Magnetic moments of Tb2Mn11Fe6 (R-3m)

The starting structure is that of Ce2Fe12Co5 (R-3m), with Ce replaced by Tb, the Fe on one of its sites replaced by Mn, and Co replaced by Mn.

Method
VASP relaxed the atoms and the lattice in PBE, with PBE PAW potentials (Mn_pv, Fe_pv, Tb_3), a 520 eV cutoff, Gaussian smearing of 0.1 eV and 4×4×4 k-points along the computed cell's own vectors. The spins are collinear and spin–orbit coupling is left out, so no moment has an orbital part. An atom's moment is the part within a sphere round it, so the atoms' moments needn't add up to the cell's. In a test, such moments on V to Ni lay typically 0.2 to 0.4 μB from measured ordered moments.

Computing times, on virtual CPUs of a shared Intel Xeon server
Method | k-points | Work | Runs | Total CPU time
PBE (VASP) | 4×4×4 | 1 cell of 19 atoms, relaxed | 5 | 4 h
A total includes any relaxation, mostly from another method's geometry, and further runs for band edges, spin states, other properties or references, whose cells and meshes can differ.

The 4f electrons of Tb are frozen in the core, as in Tb³⁺, so no computed moment includes theirs. By Hund's rules the free ion has 9 μB, from spin and orbit together, and a crystal's field can lower that. The PBE formation energy is against the pure elements, each relaxed by the same method, and has no fitted corrections. In a test on known compounds, such values lay typically 0.05 eV per atom from measured enthalpies, and over 0.18 in one case of ten.

Structure
The crystal is trigonal, R-3m (No. 166, hexagonal axes), with a = 8.195 Å, c = 12.473 Å. These and the sites are of the conventional cell, and the computed one has 19 atoms.

Element | Site | Position | Spin moment in PBE, without the 4f electrons of Tb (μB)
Mn | 18h | 0.1626, 0.3251, 0.1723 | 0.60
Mn | 9d | 0, 1/2, 1/2 | −0.43
Mn | 6c | 0, 0, 0.0907 | −1.22
Fe | 18f | 0, 0.2994, 0 | 1.74
Tb | 6c | 0, 0, 0.3451 | −0.12

Results
Property | Method and value
Net spin moment of the 19-atom cell, without the 4f electrons of Tb | PBE gives 9.87 μB
Formation energy | PBE gives 0.049 eV/atom
Volume | PBE gives 12.73 Å³ per atom

In PBE the state given has antiparallel spins that don't cancel, and no gap or one of under 0.1 eV. Its spins started with sizes of 4 μB on Mn and 3 μB on Fe. The crystal was relaxed from a start with parallel spins. No other order was tried, so the true one is left open. The relaxation kept the symmetry of the atoms and their starting spins. Any distortions of under 0.02 Å were then averaged out.

As the formation energy is positive, the crystal is unstable against its elements in this method.